Relaxed structures: Hf3Zr2S6Se4

One point defect at a time was put into Hf3Zr2S6Se4: S vacancy (site 2 of 6); Se vacancy (site 3 of 4); O interstitial. The perfect cell has 45 atoms. Its lattice was held, and the atoms relaxed.

A neutral S vacancy (site 2 of 6) in Hf3Zr2S6Se4 (P3m1), 45-atom cell, relaxed in r2SCAN+D3(BJ):
{"group": "P31m", "cell": {"a": 6.398, "c": 29.972}, "sites": [["Hf", "3c", 0, 0.6666, 0.1993], ["Hf", "3c", 0, "2/3", 0.7954], ["Hf", "3c", 0, "2/3", 0.9979], ["S", "1a", 0, 0, 0.5543], ["S", "1a", 0, 0, 0.7493], ["S", "1a", 0, 0, 0.951], ["S", "2b", "1/3", "2/3", 0.351], ["S", "2b", "1/3", "2/3", 0.554], ["S", "2b", "1/3", "2/3", 0.7493], ["S", "2b", "1/3", "2/3", 0.951], ["S", "3c", 0, 0.3333, 0.0449], ["S", "3c", 0, 0.3334, 0.6498], ["Se", "1a", 0, 0, 0.1467], ["Se", "2b", "1/3", "2/3", 0.1467], ["Se", "3c", 0, 0.3056, 0.454], ["Se", "3c", 0, 0.3328, 0.2523], ["Se", "3c", 0, 0.3333, 0.849], ["Zr", "3c", 0, 0.6173, 0.4027], ["Zr", "3c", 0, 0.6664, 0.6021]]}

A neutral S vacancy (site 2 of 6) in Hf3Zr2S6Se4 (P3m1), 45-atom cell, relaxed in rVV10:
{"group": "P31m", "cell": {"a": 6.464, "c": 29.922}, "sites": [["Hf", "3c", 0, 0.6665, 0.1992], ["Hf", "3c", 0, 0.6667, 0.9978], ["Hf", "3c", 0, "2/3", 0.7952], ["S", "1a", 0, 0, 0.5539], ["S", "1a", 0, 0, 0.7486], ["S", "1a", 0, 0, 0.9502], ["S", "2b", "1/3", "2/3", 0.3501], ["S", "2b", "1/3", "2/3", 0.5535], ["S", "2b", "1/3", "2/3", 0.7486], ["S", "2b", "1/3", "2/3", 0.9502], ["S", "3c", 0, 0.3333, 0.0456], ["S", "3c", 0, 0.3334, 0.6506], ["Se", "1a", 0, 0, 0.1454], ["Se", "2b", "1/3", "2/3", 0.1454], ["Se", "3c", 0, 0.3058, 0.4548], ["Se", "3c", 0, 0.3326, 0.2534], ["Se", "3c", 0, 0.3333, 0.8501], ["Zr", "3c", 0, 0.6168, 0.4024], ["Zr", "3c", 0, 0.6663, 0.6024]]}

A neutral Se vacancy (site 3 of 4) in Hf3Zr2S6Se4 (P3m1), 45-atom cell, spin-polarized, relaxed in r2SCAN+D3(BJ):
{"group": "P31m", "cell": {"a": 6.398, "c": 29.972}, "sites": [["Hf", "3c", 0, "1/3", 0.7958], ["Hf", "3c", 0, 0.3333, 0.998], ["Hf", "3c", 0, 0.3335, 0.1992], ["S", "1a", 0, 0, 0.045], ["S", "1a", 0, 0, 0.6503], ["S", "2b", "1/3", "2/3", 0.045], ["S", "2b", "1/3", "2/3", 0.6503], ["S", "3c", 0, 0.6667, 0.7497], ["S", "3c", 0, "2/3", 0.9511], ["S", "3c", 0, 0.6671, 0.5546], ["S", "3c", 0, 0.7033, 0.3538], ["Se", "1a", 0, 0, 0.2519], ["Se", "1a", 0, 0, 0.8493], ["Se", "2b", "1/3", "2/3", 0.2522], ["Se", "2b", "1/3", "2/3", 0.4558], ["Se", "2b", "1/3", "2/3", 0.8493], ["Se", "3c", 0, 0.6667, 0.1466], ["Zr", "3c", 0, 0.3333, 0.6026], ["Zr", "3c", 0, 0.3868, 0.3963]]}

A neutral Se vacancy (site 3 of 4) in Hf3Zr2S6Se4 (P3m1), 45-atom cell, spin-polarized, relaxed in rVV10:
{"group": "P31m", "cell": {"a": 6.464, "c": 29.922}, "sites": [["Hf", "3c", 0, "1/3", 0.7954], ["Hf", "3c", 0, 0.3333, 0.9979], ["Hf", "3c", 0, 0.3336, 0.1991], ["S", "1a", 0, 0, 0.0456], ["S", "1a", 0, 0, 0.6509], ["S", "2b", "1/3", "2/3", 0.0456], ["S", "2b", "1/3", "2/3", 0.6509], ["S", "3c", 0, 0.6667, 0.7488], ["S", "3c", 0, 0.6667, 0.9503], ["S", "3c", 0, 0.6672, 0.554], ["S", "3c", 0, 0.703, 0.3535], ["Se", "1a", 0, 0, 0.2529], ["Se", "1a", 0, 0, 0.8502], ["Se", "2b", "1/3", "2/3", 0.2533], ["Se", "2b", "1/3", "2/3", 0.4573], ["Se", "2b", "1/3", "2/3", 0.8502], ["Se", "3c", 0, 0.6667, 0.1453], ["Zr", "3c", 0, 0.3333, 0.6027], ["Zr", "3c", 0, 0.3869, 0.3966]]}

A neutral O interstitial in Hf3Zr2S6Se4 (P3m1), 45-atom cell, relaxed in r2SCAN+D3(BJ):
46
Lattice="5.5405 3.1988 0 -5.5405 3.1988 0 0 0 29.9716" pbc="T T T"
Hf 1.732 2.864 0.145
Hf -0.114 6.064 0.144
Hf -1.962 2.863 0.15
S -0.114 1.798 1.549
S -1.961 5.001 1.546
S 1.729 4.997 1.549
Se -3.8 4.114 4.5
Se -0.106 4.114 4.5
Se 3.587 4.114 4.5
Hf -1.953 3.051 6.078
Hf 1.741 3.051 6.078
Hf -0.106 6.25 6.078
Se -0.106 1.987 7.654
Se -1.953 5.186 7.654
Se 1.741 5.185 7.654
S 1.74 1.07 10.576
S -0.107 4.269 10.576
S 3.587 4.269 10.576
Zr -1.953 3.204 11.978
Zr 1.74 3.204 11.978
Zr 5.434 3.204 11.978
Se -0.107 2.141 13.604
Se 3.587 2.141 13.604
Se 1.74 5.34 13.604
S -1.954 1.219 16.507
S 1.737 1.217 16.507
S -0.111 4.417 16.507
Zr -0.109 0.155 17.936
Zr -1.957 3.353 17.938
Zr 1.737 3.354 17.931
S -3.802 2.287 19.359
S -0.109 2.289 19.366
S 3.582 2.291 19.354
S 1.921 1.327 22.245
S -0.223 4.802 22.23
S -2.005 1.386 22.334
Hf 1.531 3.548 23.443
Hf -0.032 0.582 23.603
Hf -1.868 3.666 23.889
O -0.138 2.524 24.248
Se -3.632 2.228 25.22
Se 2.371 2.172 25.622
Se -0.809 5.56 25.723
S -3.811 3.922 28.717
S -0.112 3.92 28.713
S 3.576 3.939 28.711

A neutral O interstitial in Hf3Zr2S6Se4 (P3m1), 45-atom cell, relaxed in rVV10:
46
Lattice="5.5983 3.2322 0 -5.5983 3.2322 0 0 0 29.9217" pbc="T T T"
Hf 1.764 2.924 0.147
Hf -0.103 6.156 0.148
Hf -1.969 2.921 0.151
S -0.103 1.845 1.57
S -1.969 5.082 1.566
S 1.76 5.077 1.57
Se -3.833 4.171 4.457
Se -0.101 4.171 4.457
Se 3.631 4.171 4.457
Hf -1.967 3.097 6.066
Hf 1.765 3.097 6.066
Hf -0.101 6.329 6.066
Se -0.101 2.022 7.673
Se -1.967 5.254 7.673
Se 1.765 5.254 7.673
S 1.761 1.079 10.543
S -0.105 4.311 10.543
S 3.627 4.311 10.543
Zr -1.971 3.234 11.955
Zr 1.761 3.234 11.955
Zr 5.493 3.234 11.955
Se -0.106 2.161 13.613
Se 3.627 2.161 13.613
Se 1.761 5.393 13.613
S -1.977 1.222 16.468
S 1.752 1.22 16.467
S -0.114 4.453 16.468
Zr -0.112 0.147 17.912
Zr -1.979 3.378 17.914
Zr 1.752 3.379 17.908
S -3.844 2.302 19.349
S 3.617 2.305 19.343
S -0.113 2.303 19.358
S 1.924 1.313 22.176
S -0.239 4.827 22.156
S -2.05 1.37 22.253
Hf 1.53 3.564 23.382
Hf -0.061 0.564 23.538
Hf -1.91 3.684 23.843
O -0.162 2.525 24.201
Se -3.66 2.205 25.215
Se 2.364 2.159 25.603
Se -0.82 5.601 25.702
S -0.1 3.988 28.648
S 3.627 4.009 28.644
S -3.839 3.99 28.655
